Computed properties of Co4Ni3Pt (P2/m)

Co4Ni3Pt was derived from Co4Ni3Ag (P2/m; itself made from Ni by substitution) by replacing Ag by Cu, then replacing Cu by Pt.

Method
VASP relaxed the cell in PBEsol, with PBE PAW potentials (Co, Ni, Pt), a 500 eV cutoff, Gaussian smearing of 0.1 eV. That geometry also served for SCAN+rVV10 (VASP) and r2SCAN (Quantum ESPRESSO). A copy was also relaxed with the machine-learned potential SevenNet-l3i5.

Computing times, on virtual CPUs of a shared AMD EPYC server
Method | k-points | One run
PBEsol (VASP) | 9×15×5 | not given
SCAN+rVV10 (VASP) | 9×15×5 | not given
r2SCAN (Quantum ESPRESSO) | 9×15×5 | 1.7 h on 16 CPUs
SevenNet-l3i5 | n/a | 1.5 s on 1 CPU
One run is the wall time to compute the 8-atom cell from scratch, at fixed geometry with those k-points, plus any analysis of its bands, orbitals and charges, which differs between methods.

SCAN+rVV10 is the meta-GGA SCAN with nonlocal correlation for dispersion forces. The density of states is a broadened average over interpolated bands, and can be 20% or more from the value at the Fermi level itself. The spins were started parallel, and another order may lie lower.

Structure
The crystal is monoclinic (P2/m). Its primitive cell in fractional coordinates:
a, b, c = 4.343, 2.524, 8.237 Å; α, β, γ = 90°, 100.02°, 90°
Co 0.758 0.5 0.244
Co 0 0.5 0
Co 0.242 0.5 0.756
Co 0 0 0.5
Ni 0.7565 0 0.76
Ni 0.2434 0 0.24
Ni 0.5 0 0
Pt 0.5 0.5 0.5

Properties
Property | Method and value
Formation energy (eV/atom) | PBEsol gives 0.013, SevenNet-l3i5 gives −0.001
Spin moment per atom (μB) | PBEsol gives 1.12, SCAN+rVV10 gives 1.24, r2SCAN gives 1.26
Volume per atom (Å³) | PBEsol gives 11.11, SevenNet-l3i5 gives 11.45
Bulk modulus (GPa) | SevenNet-l3i5 gives 230
Density of states at E_F (states/eV per atom) | PBEsol gives 1.13, SCAN+rVV10 gives 0.80, r2SCAN gives 0.90

It has no band gap in PBEsol, and the states at the Fermi level are mainly Co d and Ni d.

Stability
At 0 K, SevenNet-l3i5 finds no imaginary vibration in a supercell of 64 atoms.